Relaxed structures: YLuO3

In YLuO3, one Lu atom in 6 was replaced by Ca or Sr. All runs used one cell of 30 atoms, in which the atoms and the lattice relaxed.

Ca substituting for Lu in YLuO3 (P-3m1), 1 in 6, spin-polarized, relaxed in PBEsol (VASP):
{"group": "P31m", "cell": {"a": 6.242, "c": 11.44}, "sites": [["Ca", "1a", 0, 0, 0.616], ["Lu", "2b", "1/3", "2/3", 0.6228], ["Lu", "3c", 0, 0.6611, 0.3771], ["O", "1a", 0, 0, 0.3371], ["O", "1a", 0, 0, 0.826], ["O", "2b", "1/3", "2/3", 0.3247], ["O", "2b", "1/3", "2/3", 0.8203], ["O", "3c", 0, 0.3366, 0.0027], ["O", "3c", 0, 0.3578, 0.495], ["O", "3c", 0, 0.6569, 0.6725], ["O", "3c", 0, 0.6692, 0.1829], ["Y", "1a", 0, 0, 0.1271], ["Y", "2b", "1/3", "2/3", 0.1258], ["Y", "3c", 0, 0.666, 0.872]]}

Sr substituting for Lu in YLuO3 (P-3m1), 1 in 6, spin-polarized, relaxed in PBEsol (VASP):
{"group": "P31m", "cell": {"a": 6.271, "c": 11.519}, "sites": [["Lu", "2b", "1/3", "2/3", 0.6231], ["Lu", "3c", 0, 0.6583, 0.3734], ["O", "1a", 0, 0, 0.3396], ["O", "1a", 0, 0, 0.8289], ["O", "2b", "1/3", "2/3", 0.3213], ["O", "2b", "1/3", "2/3", 0.8246], ["O", "3c", 0, 0.3372, 0.0045], ["O", "3c", 0, 0.3672, 0.4935], ["O", "3c", 0, 0.6442, 0.6769], ["O", "3c", 0, 0.6701, 0.1815], ["Sr", "1a", 0, 0, 0.6094], ["Y", "1a", 0, 0, 0.1262], ["Y", "2b", "1/3", "2/3", 0.1244], ["Y", "3c", 0, 0.6657, 0.8731]]}
